Relaxed structures: Ba6ZrSnO2

A uniaxial stress strained Ba6ZrSnO2 along [001]. Positive strain is tensile. The atoms and the rest of the lattice relaxed, so that the only stress is the imposed one.

Ba6ZrSnO2 (P4/mmm), +1% uniaxial strain along [001], relaxed in LDA (VASP):
{"group": "P4/mmm", "cell": {"a": 5.326, "c": 10.911}, "sites": [["Ba", "1c", 0.5, 0.5, 0], ["Ba", "1d", 0.5, 0.5, 0.5], ["Ba", "4i", 0, 0.5, 0.2529], ["O", "2h", 0.5, 0.5, 0.2567], ["Sn", "1b", 0, 0, 0.5], ["Zr", "1a", 0, 0, 0]]}

Ba6ZrSnO2 (P4/mmm), +2% uniaxial strain along [001], relaxed in LDA (VASP):
{"group": "P4/mmm", "cell": {"a": 5.314, "c": 11.019}, "sites": [["Ba", "1c", 0.5, 0.5, 0], ["Ba", "1d", 0.5, 0.5, 0.5], ["Ba", "4i", 0, 0.5, 0.2532], ["O", "2h", 0.5, 0.5, 0.2578], ["Sn", "1b", 0, 0, 0.5], ["Zr", "1a", 0, 0, 0]]}

Ba6ZrSnO2 (P4/mmm), +3% uniaxial strain along [001], relaxed in LDA (VASP):
{"group": "P4/mmm", "cell": {"a": 5.303, "c": 11.127}, "sites": [["Ba", "1c", 0.5, 0.5, 0], ["Ba", "1d", 0.5, 0.5, 0.5], ["Ba", "4i", 0, 0.5, 0.2535], ["O", "2h", 0.5, 0.5, 0.259], ["Sn", "1b", 0, 0, 0.5], ["Zr", "1a", 0, 0, 0]]}

Ba6ZrSnO2 (P4/mmm), +3% uniaxial strain along [001], other dimensions held, relaxed in LDA (VASP):
{"group": "P4/mmm", "cell": {"a": 5.339, "c": 11.127}, "sites": [["Ba", "1c", 0.5, 0.5, 0], ["Ba", "1d", 0.5, 0.5, 0.5], ["Ba", "4i", 0, 0.5, 0.2537], ["O", "2h", 0.5, 0.5, 0.2589], ["Sn", "1b", 0, 0, 0.5], ["Zr", "1a", 0, 0, 0]]}
